Computed properties of TiPtS2Se2 (P2/m)

This crystal was built from HfPtS2Se2 (P2/m; itself made from HfSe2 by substitution) by replacing Hf by Ti.

Structure relaxed by PBE+D3(BJ) in the program VASP. Also run on that structure: the hybrid B3LYP (our DFT code). Relaxed separately: LDA+SOC (our DFT code) and r2SCAN+D3(BJ)-ATM (our DFT code).

Computing times, on virtual CPUs of a shared Intel Xeon (Granite Rapids) server
Method | k-points | One run
PBE+D3(BJ) (VASP) | 4×6×4 | not given
LDA+SOC (our DFT code) | 4×6×4 | 77 s on 1 CPU
r2SCAN+D3(BJ)-ATM (our DFT code) | 4×6×4 | 25 s on 1 CPU
B3LYP (our DFT code) | 2×4×2 | 2.1 min on 1 CPU
One run is the wall time to compute the 6-atom cell from scratch, at fixed geometry with those k-points, plus any analysis of its bands, orbitals and charges, which differs between methods.

A machine-learned potential finds that this structure, once disturbed, distorts and gains at least 37 meV per atom. The formation energy's elemental references include the S8 molecule.

data_TiPtS2Se2
_symmetry_space_group_name_H-M 'P2/m'
_symmetry_Int_Tables_number 10
_cell_length_a 5.672
_cell_length_b 3.549
_cell_length_c 5.896
_cell_angle_alpha 90
_cell_angle_beta 94.2
_cell_angle_gamma 90
loop_
_atom_site_label
_atom_site_fract_x
_atom_site_fract_y
_atom_site_fract_z
S1 0.243 0 0.6807
Se1 0.2725 0.5 0.1762
Ti1 0 0.5 0.5
Pt1 0 0 0

Ti has 4 S at 2.44 and 2 Se at 2.54 Å; Pt has 2 S at 2.41 and 4 Se at 2.53 Å.

Property | Method and value
Band gap (eV) | PBE+D3(BJ) gives 0.12, B3LYP gives 1.14, r2SCAN+D3(BJ)-ATM gives 0.47
Formation energy (eV/atom) | PBE+D3(BJ) gives −0.753, r2SCAN+D3(BJ)-ATM gives −0.898
Volume per atom (Å³) | PBE+D3(BJ) gives 19.73, LDA+SOC gives 19.11, r2SCAN+D3(BJ)-ATM gives 21.08
Harmonic-mean hole mass (m_e) | r2SCAN+D3(BJ)-ATM gives 0.47
Highest TO phonon at Γ (cm⁻¹) | PBE+D3(BJ) gives 314

At 0 K, PBE+D3(BJ) finds it unstable, with imaginary vibration at the zone centre (down to 205i cm⁻¹).